Relaxed structures: InTe

In InTe, every In atom was replaced by Ga, Hg or Pb. Each began in the structure of InTe, and the atoms and the lattice relaxed within its symmetry.

InTe (Pm-3m), unstable to distortion according to a learned potential, relaxed in PBE (VASP):
{"group": "Pm-3m", "cell": {"a": 3.885}, "sites": [["In", "1a", 0, 0, 0], ["Te", "1b", 0.5, 0.5, 0.5]]}

InTe (Pm-3m), unstable to distortion according to a learned potential, relaxed in PW91 (GPAW):
{"group": "Pm-3m", "cell": {"a": 3.873}, "sites": [["In", "1a", 0, 0, 0], ["Te", "1b", 0.5, 0.5, 0.5]]}

GaTe (Pm-3m), unstable to distortion according to a learned potential, relaxed in PBE (VASP):
{"group": "Pm-3m", "cell": {"a": 3.697}, "sites": [["Ga", "1a", 0, 0, 0], ["Te", "1b", 0.5, 0.5, 0.5]]}

GaTe (Pm-3m), unstable to distortion according to a learned potential, relaxed in PW91 (GPAW):
{"group": "Pm-3m", "cell": {"a": 3.692}, "sites": [["Ga", "1a", 0, 0, 0], ["Te", "1b", 0.5, 0.5, 0.5]]}

GaTe (Pm-3m), unstable to distortion according to a learned potential, relaxed in r2SCAN (VASP):
{"group": "Pm-3m", "cell": {"a": 3.685}, "sites": [["Ga", "1a", 0, 0, 0], ["Te", "1b", 0.5, 0.5, 0.5]]}

HgTe (Pm-3m), unstable to distortion according to a learned potential, relaxed in PBE (VASP):
{"group": "Pm-3m", "cell": {"a": 3.807}, "sites": [["Hg", "1a", 0, 0, 0], ["Te", "1b", 0.5, 0.5, 0.5]]}

HgTe (Pm-3m), unstable to distortion according to a learned potential, relaxed in PW91 (GPAW):
{"group": "Pm-3m", "cell": {"a": 3.806}, "sites": [["Hg", "1a", 0, 0, 0], ["Te", "1b", 0.5, 0.5, 0.5]]}

HgTe (Pm-3m), unstable to distortion according to a learned potential, relaxed in r2SCAN (VASP):
{"group": "Pm-3m", "cell": {"a": 3.792}, "sites": [["Hg", "1a", 0, 0, 0], ["Te", "1b", 0.5, 0.5, 0.5]]}

PbTe (Pm-3m), unstable to distortion according to a learned potential, relaxed in PBE (VASP):
{"group": "Pm-3m", "cell": {"a": 3.994}, "sites": [["Pb", "1a", 0, 0, 0], ["Te", "1b", 0.5, 0.5, 0.5]]}

PbTe (Pm-3m), unstable to distortion according to a learned potential, relaxed in PW91 (GPAW):
{"group": "Pm-3m", "cell": {"a": 3.984}, "sites": [["Pb", "1a", 0, 0, 0], ["Te", "1b", 0.5, 0.5, 0.5]]}

PbTe (Pm-3m), held on the lattice of InTe, relaxed in PBE (VASP):
{"group": "Pm-3m", "cell": {"a": 3.885}, "sites": [["Pb", "1a", 0, 0, 0], ["Te", "1b", 0.5, 0.5, 0.5]]}

PbTe (Pm-3m), held on the lattice of InTe, relaxed in PW91 (GPAW):
{"group": "Pm-3m", "cell": {"a": 3.873}, "sites": [["Pb", "1a", 0, 0, 0], ["Te", "1b", 0.5, 0.5, 0.5]]}

PbTe (Pm-3m), held on the lattice of InTe, relaxed in r2SCAN (VASP):
{"group": "Pm-3m", "cell": {"a": 3.86}, "sites": [["Pb", "1a", 0, 0, 0], ["Te", "1b", 0.5, 0.5, 0.5]]}
